Relaxed structures: La2VPt3Si4

In La2VPt3Si4, one Si atom in 16 (site 2 of 3) was replaced by Al or Zn. All runs used one cell of 40 atoms, in which the atoms and the lattice relaxed.

La2VPt3Si4 (P-4m2), spin-polarized, relaxed in HSE06:
{"group": "P-4m2", "cell": {"a": 4.261, "c": 10.088}, "sites": [["La", "2g", 0, 0.5, 0.744], ["Pt", "1b", 0.5, 0.5, 0], ["Pt", "2g", 0, 0.5, 0.3829], ["Si", "1c", 0.5, 0.5, 0.5], ["Si", "1d", 0, 0, 0.5], ["Si", "2g", 0, 0.5, 0.1334], ["V", "1a", 0, 0, 0]]}

La2VPt3Si4 (P-4m2), spin-polarized, relaxed in HSEsol:
{"group": "P-4m2", "cell": {"a": 4.231, "c": 10.016}, "sites": [["La", "2g", 0, 0.5, 0.744], ["Pt", "1b", 0.5, 0.5, 0], ["Pt", "2g", 0, 0.5, 0.3822], ["Si", "1c", 0.5, 0.5, 0.5], ["Si", "1d", 0, 0, 0.5], ["Si", "2g", 0, 0.5, 0.133], ["V", "1a", 0, 0, 0]]}

Al substituting for Si (site 2 of 3) in La2VPt3Si4 (P-4m2), 1 in 16, spin-polarized, relaxed in r2SCAN:
{"group": "I-4m2", "cell": {"a": 8.524, "c": 20.344}, "sites": [["Al", "2a", 0, 0, 0], ["La", "8i", 0, 0.2481, 0.6223], ["La", "8i", 0, 0.2522, 0.1236], ["Pt", "8h", 0.25, 0.25, 0.25], ["Pt", "8i", 0, 0.25, 0.4416], ["Pt", "8i", 0, 0.2542, 0.9381], ["Si", "2b", 0, 0, 0.5], ["Si", "4f", 0, 0.5, 0.0005], ["Si", "8g", 0.2464, 0.2464, 0], ["Si", "8i", 0, 0.2493, 0.8154], ["Si", "8i", 0, 0.2499, 0.3162], ["V", "2c", 0, 0.5, 0.25], ["V", "2d", 0, 0.5, 0.75], ["V", "4e", 0, 0, 0.2504]]}

Al substituting for Si (site 2 of 3) in La2VPt3Si4 (P-4m2), 1 in 16, spin-polarized, relaxed in PBEsol:
{"group": "I-4m2", "cell": {"a": 8.429, "c": 20.207}, "sites": [["Al", "2a", 0, 0, 0], ["La", "8i", 0, 0.2482, 0.6223], ["La", "8i", 0, 0.2521, 0.1235], ["Pt", "8h", 0.2499, 0.2501, 0.25], ["Pt", "8i", 0, 0.2499, 0.4404], ["Pt", "8i", 0, 0.2546, 0.9373], ["Si", "2b", 0, 0, 0.5], ["Si", "4f", 0, 0.5, 0.0008], ["Si", "8g", 0.2468, 0.2468, 0], ["Si", "8i", 0, 0.2493, 0.8152], ["Si", "8i", 0, 0.2498, 0.3162], ["V", "2c", 0, 0.5, 0.25], ["V", "2d", 0, 0.5, 0.75], ["V", "4e", 0, 0, 0.2504]]}

Al substituting for Si (site 2 of 3) in La2VPt3Si4 (P-4m2), 1 in 16, spin-polarized, relaxed in HSE06:
{"group": "I-4m2", "cell": {"a": 8.517, "c": 20.261}, "sites": [["Al", "2a", 0, 0, 0], ["La", "8i", 0, 0.2484, 0.6222], ["La", "8i", 0, 0.2523, 0.1235], ["Pt", "8h", 0.2499, 0.2501, 0.75], ["Pt", "8i", 0, 0.2498, 0.4418], ["Pt", "8i", 0, 0.2546, 0.9388], ["Si", "2b", 0, 0, 0.5], ["Si", "4f", 0, 0.5, 0.0007], ["Si", "8g", 0.2468, 0.2468, 0], ["Si", "8i", 0, 0.2491, 0.8162], ["Si", "8i", 0, 0.2498, 0.3169], ["V", "2c", 0, 0.5, 0.25], ["V", "2d", 0, 0.5, 0.75], ["V", "4e", 0, 0, 0.2504]]}

Al substituting for Si (site 2 of 3) in La2VPt3Si4 (P-4m2), 1 in 16, spin-polarized, relaxed in HSEsol:
{"group": "I-4m2", "cell": {"a": 8.46, "c": 20.107}, "sites": [["Al", "2a", 0, 0, 0], ["La", "8i", 0, 0.2484, 0.6222], ["La", "8i", 0, 0.2522, 0.1235], ["Pt", "8h", 0.2499, 0.2501, 0.75], ["Pt", "8i", 0, 0.2497, 0.4414], ["Pt", "8i", 0, 0.2547, 0.9385], ["Si", "2b", 0, 0, 0.5], ["Si", "4f", 0, 0.5, 0.0008], ["Si", "8g", 0.247, 0.247, 0], ["Si", "8i", 0, 0.2491, 0.816], ["Si", "8i", 0, 0.2499, 0.3167], ["V", "2c", 0, 0.5, 0.25], ["V", "2d", 0, 0.5, 0.75], ["V", "4e", 0, 0, 0.2504]]}

Zn substituting for Si (site 2 of 3) in La2VPt3Si4 (P-4m2), 1 in 16, spin-polarized, relaxed in r2SCAN:
{"group": "I-4m2", "cell": {"a": 8.529, "c": 20.315}, "sites": [["La", "8i", 0, 0.2479, 0.6227], ["La", "8i", 0, 0.2505, 0.123], ["Pt", "8h", 0.2498, 0.2502, 0.25], ["Pt", "8i", 0, 0.2498, 0.4414], ["Pt", "8i", 0, 0.2589, 0.9376], ["Si", "2b", 0, 0, 0.5], ["Si", "4f", 0, 0.5, 0.0015], ["Si", "8g", 0.2462, 0.2462, 0], ["Si", "8i", 0, 0.2497, 0.8153], ["Si", "8i", 0, 0.2503, 0.3162], ["V", "2c", 0, 0.5, 0.25], ["V", "2d", 0, 0.5, 0.75], ["V", "4e", 0, 0, 0.2502], ["Zn", "2a", 0, 0, 0]]}

Zn substituting for Si (site 2 of 3) in La2VPt3Si4 (P-4m2), 1 in 16, spin-polarized, relaxed in PBEsol:
{"group": "I-4m2", "cell": {"a": 8.429, "c": 20.195}, "sites": [["La", "8i", 0, 0.248, 0.6225], ["La", "8i", 0, 0.2503, 0.1228], ["Pt", "8h", 0.2496, 0.2504, 0.25], ["Pt", "8i", 0, 0.2496, 0.4404], ["Pt", "8i", 0, 0.2585, 0.9366], ["Si", "2b", 0, 0, 0.5], ["Si", "4f", 0, 0.5, 0.0016], ["Si", "8g", 0.2463, 0.2463, 0], ["Si", "8i", 0, 0.2497, 0.8151], ["Si", "8i", 0, 0.2504, 0.3163], ["V", "2c", 0, 0.5, 0.25], ["V", "2d", 0, 0.5, 0.75], ["V", "4e", 0, 0, 0.2504], ["Zn", "2a", 0, 0, 0]]}

Zn substituting for Si (site 2 of 3) in La2VPt3Si4 (P-4m2), 1 in 16, spin-polarized, relaxed in HSE06:
{"group": "I-4m2", "cell": {"a": 8.524, "c": 20.24}, "sites": [["La", "8i", 0, 0.2478, 0.6226], ["La", "8i", 0, 0.251, 0.1232], ["Pt", "8h", 0.25, 0.25, 0.25], ["Pt", "8i", 0, 0.2494, 0.4415], ["Pt", "8i", 0, 0.2601, 0.9383], ["Si", "2b", 0, 0, 0.5], ["Si", "4f", 0, 0.5, 0.0021], ["Si", "8g", 0.2466, 0.2466, 0], ["Si", "8i", 0, 0.2495, 0.8163], ["Si", "8i", 0, 0.25, 0.3168], ["V", "2c", 0, 0.5, 0.25], ["V", "2d", 0, 0.5, 0.75], ["V", "4e", 0, 0, 0.25], ["Zn", "2a", 0, 0, 0]]}

Zn substituting for Si (site 2 of 3) in La2VPt3Si4 (P-4m2), 1 in 16, spin-polarized, relaxed in HSEsol:
{"group": "I-4m2", "cell": {"a": 8.465, "c": 20.083}, "sites": [["La", "8i", 0, 0.2479, 0.6227], ["La", "8i", 0, 0.2507, 0.123], ["Pt", "8h", 0.2499, 0.2501, 0.25], ["Pt", "8i", 0, 0.2494, 0.4412], ["Pt", "8i", 0, 0.2595, 0.938], ["Si", "2b", 0, 0, 0.5], ["Si", "4f", 0, 0.5, 0.002], ["Si", "8g", 0.2466, 0.2466, 0], ["Si", "8i", 0, 0.2495, 0.816], ["Si", "8i", 0, 0.2501, 0.3167], ["V", "2c", 0, 0.5, 0.25], ["V", "2d", 0, 0.5, 0.75], ["V", "4e", 0, 0, 0.2501], ["Zn", "2a", 0, 0, 0]]}
